Relaxed structures: YRh4Si2

In YRh4Si2, one Si atom in 8 was replaced by Al or Ga. All runs used one cell of 28 atoms, in which the atoms and the lattice relaxed.

Al substituting for Si in YRh4Si2 (P42/mnm), 1 in 8, relaxed in r2SCAN:
{"group": "Amm2", "cell": {"a": 7.502, "b": 10.756, "c": 10.735}, "sites": [["Al", "2a", 0, 0, 0.2723], ["Rh", "4d", 0, 0.2027, 0.6297], ["Rh", "4d", 0, 0.2071, 0.3715], ["Rh", "4e", 0.5, 0.1993, 0.6279], ["Rh", "4e", 0.5, 0.2022, 0.3715], ["Rh", "8f", 0.2509, 0.1283, 0.7977], ["Rh", "8f", 0.2546, 0.1305, 0.2007], ["Si", "2a", 0, 0, 0.7289], ["Si", "2b", 0.5, 0, 0.2719], ["Si", "2b", 0.5, 0, 0.7296], ["Si", "8f", 0.2497, 0.2292, 0.9995], ["Y", "2a", 0, 0, 0.9987], ["Y", "2b", 0.5, 0, 0.0007], ["Y", "4c", 0.2515, 0, 0.5027]]}

Al substituting for Si in YRh4Si2 (P42/mnm), 1 in 8, relaxed in PBEsol:
{"group": "Amm2", "cell": {"a": 7.522, "b": 10.658, "c": 10.637}, "sites": [["Al", "2a", 0, 0, 0.2736], ["Rh", "4d", 0, 0.2047, 0.6297], ["Rh", "4d", 0, 0.2093, 0.371], ["Rh", "4e", 0.5, 0.2017, 0.6284], ["Rh", "4e", 0.5, 0.2044, 0.3711], ["Rh", "8f", 0.2507, 0.1286, 0.7954], ["Rh", "8f", 0.2543, 0.1308, 0.2029], ["Si", "2a", 0, 0, 0.7279], ["Si", "2b", 0.5, 0, 0.2728], ["Si", "2b", 0.5, 0, 0.7291], ["Si", "8f", 0.2498, 0.2284, 0.9995], ["Y", "2a", 0, 0, 0.9984], ["Y", "2b", 0.5, 0, 0.0008], ["Y", "4c", 0.252, 0, 0.5029]]}

Ga substituting for Si in YRh4Si2 (P42/mnm), 1 in 8, relaxed in r2SCAN:
{"group": "Amm2", "cell": {"a": 7.509, "b": 10.766, "c": 10.72}, "sites": [["Ga", "2a", 0, 0, 0.2748], ["Rh", "4d", 0, 0.2017, 0.6293], ["Rh", "4d", 0, 0.2096, 0.3713], ["Rh", "4e", 0.5, 0.1999, 0.6285], ["Rh", "4e", 0.5, 0.202, 0.3716], ["Rh", "8f", 0.2514, 0.1281, 0.7974], ["Rh", "8f", 0.2549, 0.1309, 0.2002], ["Si", "2a", 0, 0, 0.7298], ["Si", "2b", 0.5, 0, 0.2716], ["Si", "2b", 0.5, 0, 0.7288], ["Si", "8f", 0.2497, 0.2292, 0.9994], ["Y", "2a", 0, 0, 0.0014], ["Y", "2b", 0.5, 0, 0.0003], ["Y", "4c", 0.2508, 0, 0.502]]}

Ga substituting for Si in YRh4Si2 (P42/mnm), 1 in 8, relaxed in PBEsol:
{"group": "Amm2", "cell": {"a": 7.525, "b": 10.669, "c": 10.624}, "sites": [["Ga", "2a", 0, 0, 0.276], ["Rh", "4d", 0, 0.2036, 0.6294], ["Rh", "4d", 0, 0.2116, 0.3709], ["Rh", "4e", 0.5, 0.2023, 0.6289], ["Rh", "4e", 0.5, 0.2041, 0.3712], ["Rh", "8f", 0.2512, 0.1284, 0.7952], ["Rh", "8f", 0.2545, 0.1311, 0.2025], ["Si", "2a", 0, 0, 0.7288], ["Si", "2b", 0.5, 0, 0.2724], ["Si", "2b", 0.5, 0, 0.7281], ["Si", "8f", 0.2498, 0.2284, 0.9995], ["Y", "2a", 0, 0, 0.0013], ["Y", "2b", 0.5, 0, 0.0003], ["Y", "4c", 0.2509, 0, 0.5019]]}
